TiCo5 (R32)

TiCo5 was modelled from Ti (P63/mmc) by replacing 83.3% of the Ti by Co in an ordered pattern.

We optimised the atoms and lattice with plane-wave PBE in VASP, keeping the symmetry. For comparison we relaxed it with the machine-learned potential PET-OMat-S.

Computing times, on virtual CPUs of a shared server
Method | k-points | One run
PBE (VASP) | 9×9×9 | 3.4 min on 2 CPUs
PET-OMat-S | n/a | under 1 s on 1 CPU
One run is the wall time to compute the 6-atom cell from scratch, at fixed geometry with those k-points, plus any analysis of its bands, orbitals and charges, which differs between methods.

The spins were started parallel, and another order may lie lower.

The crystal is trigonal, R32 (No. 155, hexagonal axes), with a = 4.399 Å, c = 12.210 Å. Its sites are Co 9d (0, 0.6753, 0), 6c (0, 0, 0.1700); Ti 3b (0, 0, 1/2).

At 0 K, PET-OMat-S finds no imaginary vibration in a supercell of 48 atoms. Its PBE energy of mixing from Ti and Co in the P63/mmc structure is −114 meV/atom.

Property | Method and value
Formation energy (eV/atom) | PET-OMat-S gives −0.111
Volume per atom (Å³) | PET-OMat-S gives 11.39
Bulk modulus (GPa) | PET-OMat-S gives 171